Relaxed structures: GaAs

In GaAs, one Ga atom in 18 was replaced by Si, Mn or Pb. All runs used one cell of 36 atoms, in which the atoms and the lattice relaxed.

Si substituting for Ga in GaAs (P3m1), 1 in 18, relaxed in PBE (GPAW):
{"group": "R3m", "cell": {"a": 12.255, "c": 19.992}, "sites": [["As", "3a", 0, 0, 0.0691], ["As", "3a", 0, 0, 0.3986], ["As", "3a", 0, 0, 0.7358], ["As", "9b", 0.1083, 0.2165, 0.2386], ["As", "9b", 0.1105, 0.2209, 0.5685], ["As", "9b", 0.1108, 0.2217, 0.9027], ["As", "18c", 0.0014, 0.3345, 0.7368], ["Ga", "3a", 0, 0, 0.6107], ["Ga", "3a", 0, 0, 0.9439], ["Ga", "9b", 0.1097, 0.5549, 0.1094], ["Ga", "9b", 0.11, 0.22, 0.1118], ["Ga", "9b", 0.1109, 0.2217, 0.7776], ["Ga", "18c", 0.0001, 0.3318, 0.9448], ["Si", "3a", 0, 0, 0.2767]]}

Mn substituting for Ga in GaAs (P3m1), 1 in 18, spin-polarized, relaxed in PBE (GPAW):
{"group": "R3m", "cell": {"a": 12.178, "c": 20.115}, "sites": [["As", "3a", 0, 0, 0.0696], ["As", "3a", 0, 0, 0.4008], ["As", "3a", 0, 0, 0.7361], ["As", "9b", 0.1094, 0.2189, 0.2355], ["As", "9b", 0.1108, 0.5554, 0.5693], ["As", "9b", 0.111, 0.5555, 0.2364], ["As", "18c", 0.0003, 0.3342, 0.0691], ["Ga", "3a", 0, 0, 0.6115], ["Ga", "3a", 0, 0, 0.9452], ["Ga", "9b", 0.1097, 0.5549, 0.7779], ["Ga", "9b", 0.11, 0.2201, 0.4452], ["Ga", "9b", 0.1109, 0.5555, 0.4446], ["Ga", "18c", 0.0004, 0.3324, 0.2779], ["Mn", "3a", 0, 0, 0.2783]]}

Pb substituting for Ga in GaAs (P3m1), 1 in 18, relaxed in PBE (GPAW):
{"group": "R3m", "cell": {"a": 12.342, "c": 20.171}, "sites": [["As", "3a", 0, 0, 0.0793], ["As", "3a", 0, 0, 0.4033], ["As", "3a", 0, 0, 0.737], ["As", "9b", 0.0904, 0.5452, 0.5657], ["As", "9b", 0.1108, 0.5554, 0.904], ["As", "9b", 0.1111, 0.2221, 0.5696], ["As", "18c", 0.0012, 0.334, 0.0692], ["Ga", "3a", 0, 0, 0.2784], ["Ga", "3a", 0, 0, 0.6113], ["Ga", "9b", 0.1077, 0.5539, 0.7795], ["Ga", "9b", 0.1086, 0.5543, 0.4417], ["Ga", "9b", 0.111, 0.222, 0.4442], ["Ga", "18c", 0.0039, 0.3346, 0.2781], ["Pb", "3a", 0, 0, 0.9426]]}
